V2Mn (P-3m1)

The starting structure is that of V (Im-3m), with 1/3 of the V replaced by Mn in one ordered arrangement.

PBE: plane-wave DFT (GPAW), gave the structure
SevenNet-l3i5: machine-learned potential, relaxed for itself

Computing times, on virtual CPUs of a shared server
Method | k-points | One run
PBE (GPAW) | 11×11×14 | 52 s on 2 CPUs
SevenNet-l3i5 | n/a | under 1 s on 1 CPU
One run is the wall time to compute the 3-atom cell from scratch, at fixed geometry with those k-points, plus any analysis of its bands, orbitals and charges, which differs between methods.

The density of states is a broadened average over interpolated bands, and can be 20% or more from the value at the Fermi level itself. The properties listed below are for a state with no moment on Mn. The formation energy's elemental references include antiferromagnetic fcc Mn. The Fermi velocity is from interpolated bands, which at times puts it 10 to 20% too low.

data_V2Mn
_symmetry_space_group_name_H-M 'P-3m1'
_symmetry_Int_Tables_number 164
_cell_length_a 4.062
_cell_length_b 4.062
_cell_length_c 2.604
_cell_angle_alpha 90
_cell_angle_beta 90
_cell_angle_gamma 120
loop_
_atom_site_label
_atom_site_fract_x
_atom_site_fract_y
_atom_site_fract_z
V1 0.6667 0.3333 0.324
Mn1 0 0 0

At 0 K, PBE in the program VASP finds no imaginary vibration at the zone centre.

Property | Method and value
Formation energy (eV/atom) | PBE gives −0.175, SevenNet-l3i5 gives −0.138
Volume per atom (Å³) | PBE gives 12.40, SevenNet-l3i5 gives 12.61
Bulk modulus (GPa) | SevenNet-l3i5 gives 175
Density of states at E_F (states/eV per atom) | PBE gives 0.75
Highest phonon at Γ (cm⁻¹) | SevenNet-l3i5 gives 231
Mean Fermi velocity (10⁵ m/s) | PBE gives 4.0

It has no band gap in PBE, and the states at the Fermi level are mainly V d and Mn d.